Cubic Ti3Ge from first principles

Ti3Ge was derived from V3Ge (Pm-3n) by replacing V by Ti.

Method
The geometry is from r2SCAN (VASP, 500 eV cutoff) under symmetry constraints. Single-point runs followed with rev-vdW-DF2 (VASP). Values from PBEsol (GPAW) and the machine-learned potential PET-OMat-S follow a separate relaxation.

Computing times, on virtual CPUs of a shared AMD EPYC server
Method | k-points | One run
r2SCAN (VASP) | 8×8×8 | not given
r2SCAN (GPAW) | 8×8×8 | 8 min on 4 CPUs
PBEsol (GPAW) | 8×8×8 | 6.5 min on 2 CPUs
rev-vdW-DF2 (VASP) | 8×8×8 | not given
r2SCAN+rVV10 (VASP) | 8×8×8 | not given
PET-OMat-S | n/a | under 1 s on 1 CPU
One run is the wall time to compute the 8-atom cell from scratch, at fixed geometry with those k-points, plus any analysis of its bands, orbitals and charges, which differs between methods.

The density of states is a broadened average over interpolated bands, and can be 20% or more from the value at the Fermi level itself.

Structure
data_Ti3Ge
_symmetry_space_group_name_H-M 'Pm-3n'
_symmetry_Int_Tables_number 223
_cell_length_a 5.037
_cell_length_b 5.037
_cell_length_c 5.037
_cell_angle_alpha 90
_cell_angle_beta 90
_cell_angle_gamma 90
loop_
_atom_site_label
_atom_site_fract_x
_atom_site_fract_y
_atom_site_fract_z
Ti1 0 0.5 0.25
Ge1 0 0 0

Stability
At 0 K, PET-OMat-S finds no imaginary vibration in a supercell of 64 atoms.

Properties
Formation energy (eV/atom): r2SCAN gives −0.440, PBEsol gives −0.469, PET-OMat-S gives −0.411
Volume per atom (Å³): r2SCAN gives 15.98, PBEsol gives 15.50, PET-OMat-S gives 16.05
Bulk modulus (GPa): PET-OMat-S gives 115
Density of states at E_F (states/eV per atom): r2SCAN gives 1.43, PBEsol gives 1.50, rev-vdW-DF2 gives 1.57

It has no band gap in r2SCAN, and the states at the Fermi level are mainly Ti d.